Magnetic moments of Gd6Al23B (I4/mmm)

The starting structure is that of Mg23Pr6C (Fm-3m), with Pr replaced by Gd, C replaced by B, and Mg replaced by Al.

VASP relaxed the atoms and the lattice in PBE+U, with PBE PAW potentials (B, Al, Gd), a 520 eV cutoff, Gaussian smearing of 0.1 eV, U = 6 eV on Gd f and 4×4×4 k-points along the computed cell's own vectors. The spins are collinear and spin–orbit coupling is left out, so no moment has an orbital part. An atom's moment is the part within a sphere round it, so the atoms' moments needn't add up to the cell's. In a test, a search of spin orders like the one below ended with antiparallel spins for three in four known antiferromagnets, and with parallel ones for seven in eight ferromagnets.

Computing times, on virtual CPUs of a shared server
Method | k-points | Work | Runs | Total CPU time
PBE+U (VASP) | 4×4×4 | 1 cell of 30 atoms, relaxed | 7 | 14 h
A total includes any relaxation, mostly from another method's geometry, and further runs for band edges, spin states, other properties or references, whose cells and meshes can differ.

The relaxed crystal lies within 0.1 Å of the higher symmetry Fm-3m. In a test of crystals so near a higher symmetry, about one in twenty had stopped over 1 meV per atom short of its minimum. The PBE+U formation energy is against the pure elements, each relaxed by the same method, and has no fitted corrections. In a test on known compounds, such values lay typically 0.05 eV per atom from measured enthalpies, and over 0.18 in one case of ten. It doesn't show whether the crystal is stable against other compounds.

The crystal is tetragonal (I4/mmm). Its 30-atom cell in JSON:
{"lattice_angstrom": [[0.0, 6.5713, 6.5807], [6.5807, 0.0, 6.5807], [6.5807, 6.5713, 0.0]], "species": ["B", "Al", "Al", "Al", "Al", "Al", "Al", "Al", "Al", "Al", "Al", "Al", "Al", "Al", "Al", "Al", "Al", "Al", "Al", "Al", "Al", "Al", "Al", "Al", "Gd", "Gd", "Gd", "Gd", "Gd", "Gd"], "fractional": [[0.0, 0.0, 0.0], [0.8291, 0.8288, 0.5132], [0.8288, 0.5132, 0.8288], [0.5132, 0.8288, 0.8291], [0.8288, 0.8291, 0.8288], [0.1709, 0.1712, 0.4868], [0.1712, 0.4868, 0.1712], [0.4868, 0.1712, 0.1709], [0.1712, 0.1709, 0.1712], [0.6197, 0.6192, 0.142], [0.6192, 0.142, 0.6192], [0.142, 0.6192, 0.6197], [0.6192, 0.6197, 0.6192], [0.3803, 0.3808, 0.858], [0.3808, 0.858, 0.3808], [0.858, 0.3808, 0.3803], [0.3808, 0.3803, 0.3808], [0.0, 0.0, 0.5], [0.5, 0.0, 0.5], [0.0, 0.5, 0.5], [0.5, 0.5, 0.0], [0.0, 0.5, 0.0], [0.5, 0.0, 0.0], [0.5, 0.5, 0.5], [0.7997, 0.7997, 0.2003], [0.2008, 0.7992, 0.2008], [0.7997, 0.2003, 0.2003], [0.2003, 0.2003, 0.7997], [0.7992, 0.2008, 0.7992], [0.2003, 0.7997, 0.7997]]}

Spin moments in μB, in the same order of atoms:
PBE+U: 0.00 0.00 0.00 0.00 0.00 0.00 0.00 0.00 0.00 0.00 0.00 0.00 0.00 0.00 0.00 0.00 0.00 0.00 0.00 0.00 0.00 0.00 0.00 0.00 6.93 6.93 −6.93 6.93 −6.93 −6.93

Property | Method and value
Net spin moment of the 30-atom cell | PBE+U gives 0.00 μB
Formation energy | PBE+U gives −0.250 eV/atom
Volume | PBE+U gives 18.97 Å³ per atom

In PBE+U the state given has antiparallel spins that cancel, and no gap or one of under 0.1 eV. Its spins started with sizes of 7 μB on Gd. The crystal was first relaxed from a start with parallel spins, and two other patterns of signs were then tried at that geometry. The lower lay 9 meV per atom of Gd below the first state, so it was relaxed in its turn and is the one given. The first had parallel spins, with a net moment of 42.68 μB for this cell. So small a difference leaves the true order open. The relaxation kept the symmetry of the atoms and their starting spins. Any distortions of under 0.02 Å were then averaged out. The crystal started in the space group Fm-3m and ended in I4/mmm. That change may belong to this one state at 0 K, and need not be seen in a sample.